Relaxed structures: Ta3NbO10

In Ta3NbO10, every Nb atom was replaced by V or Sb. Each began in the structure of Ta3NbO10, and the atoms and the lattice relaxed within its symmetry.

Ta3VO10 (Amm2), held on the lattice of Ta3NbO10, relaxed in PBE (VASP):
{"group": "Amm2", "cell": {"a": 7.213, "b": 7.204, "c": 9.538}, "sites": [["O", "2a", 0, 0, 0.9973], ["O", "2b", 0.5, 0, 0.5086], ["O", "4c", 0.2298, 0, 0.6994], ["O", "4c", 0.2792, 0, 0.2049], ["O", "4d", 0, 0.2223, 0.2996], ["O", "4e", 0.5, 0.2114, 0.7926], ["Ta", "2a", 0, 0, 0.1979], ["Ta", "2a", 0, 0, 0.7947], ["Ta", "2b", 0.5, 0, 0.3067], ["V", "2b", 0.5, 0, 0.702]]}
